Relaxed structures: SmCo3B2

A uniaxial stress strained SmCo3B2 along [0001]. Positive strain is tensile. The atoms and the rest of the lattice relaxed, so that the only stress is the imposed one.

SmCo3B2 (P6/mmm), spin-polarized, relaxed in PBEsol (VASP):
{"group": "P6/mmm", "cell": {"a": 5.048, "c": 2.892}, "sites": [["B", "2c", "1/3", "2/3", 0], ["Co", "3g", 0, 0.5, 0.5], ["Sm", "1a", 0, 0, 0]]}

SmCo3B2 (P6/mmm), spin-polarized, relaxed in OFR2 (VASP) (doubtful):
{"group": "P6/mmm", "cell": {"a": 5.135, "c": 2.82}, "sites": [["B", "2c", "1/3", "2/3", 0], ["Co", "3g", 0, 0.5, 0.5], ["Sm", "1a", 0, 0, 0]]}

SmCo3B2 (P6/mmm), -1.2% uniaxial strain along [0001], spin-polarized, relaxed in PBEsol (VASP):
{"group": "P6/mmm", "cell": {"a": 5.074, "c": 2.857}, "sites": [["B", "2c", "1/3", "2/3", 0], ["Co", "3g", 0, 0.5, 0.5], ["Sm", "1a", 0, 0, 0]]}

SmCo3B2 (P6/mmm), -2.4% uniaxial strain along [0001], spin-polarized, relaxed in PBEsol (VASP):
{"group": "P6/mmm", "cell": {"a": 5.102, "c": 2.822}, "sites": [["B", "2c", "1/3", "2/3", 0], ["Co", "3g", 0, 0.5, 0.5], ["Sm", "1a", 0, 0, 0]]}

SmCo3B2 (P6/mmm), -3.6% uniaxial strain along [0001], spin-polarized, relaxed in PBEsol (VASP):
{"group": "P6/mmm", "cell": {"a": 5.132, "c": 2.787}, "sites": [["B", "2c", "1/3", "2/3", 0], ["Co", "3g", 0, 0.5, 0.5], ["Sm", "1a", 0, 0, 0]]}

SmCo3B2 (P6/mmm), -3.6% uniaxial strain along [0001], spin-polarized, relaxed in OFR2 (VASP):
{"group": "P6/mmm", "cell": {"a": 5.206, "c": 2.719}, "sites": [["B", "2c", "1/3", "2/3", 0], ["Co", "3g", 0, 0.5, 0.5], ["Sm", "1a", 0, 0, 0]]}

SmCo3B2 (P6/mmm), -3.6% uniaxial strain along [0001], other dimensions held, spin-polarized, relaxed in PBEsol (VASP):
{"group": "P6/mmm", "cell": {"a": 5.048, "c": 2.787}, "sites": [["B", "2c", "1/3", "2/3", 0], ["Co", "3g", 0, 0.5, 0.5], ["Sm", "1a", 0, 0, 0]]}
